Relaxed structures: PtNiSi

One point defect at a time was put into PtNiSi: Ni-on-Si antisite; Ni vacancy. The perfect cell has 24 atoms. Its lattice was held, and the atoms relaxed.

PtNiSi (I-4m2), relaxed in PBE (VASP):
{"group": "I-4m2", "cell": {"a": 3.923, "c": 5.541}, "sites": [["Ni", "2d", 0, 0.5, 0.75], ["Pt", "2c", 0, 0.5, 0.25], ["Si", "2a", 0, 0, 0]]}

A neutral Ni-on-Si antisite in PtNiSi (I-4m2), 24-atom cell, relaxed in PBE (VASP):
{"group": "I-4m2", "cell": {"a": 7.845, "c": 11.081}, "sites": [["Ni", "2d", 0, 0.5, 0.75], ["Ni", "8i", 0, 0.2462, 0.8768], ["Ni", "8i", 0, 0.2506, 0.3747], ["Pt", "8i", 0, 0.2461, 0.6231], ["Pt", "8i", 0, 0.251, 0.1255], ["Si", "2c", 0, 0.5, 0.25], ["Si", "4e", 0, 0, 0.2499], ["Si", "8g", 0.2499, 0.2499, 0]]}

A neutral Ni vacancy in PtNiSi (I-4m2), 24-atom cell, relaxed in PBE (VASP):
{"group": "I-4m2", "cell": {"a": 7.845, "c": 11.081}, "sites": [["Ni", "2c", 0, 0.5, 0.25], ["Ni", "4e", 0, 0, 0.2502], ["Ni", "8g", 0.2497, 0.2497, 0.5], ["Pt", "2a", 0, 0, 0], ["Pt", "2b", 0, 0, 0.5], ["Pt", "4f", 0, 0.5, 0.0003], ["Pt", "8h", 0.2495, 0.2505, 0.25], ["Si", "8i", 0, 0.2503, 0.1251], ["Si", "8i", 0, 0.2538, 0.627]]}
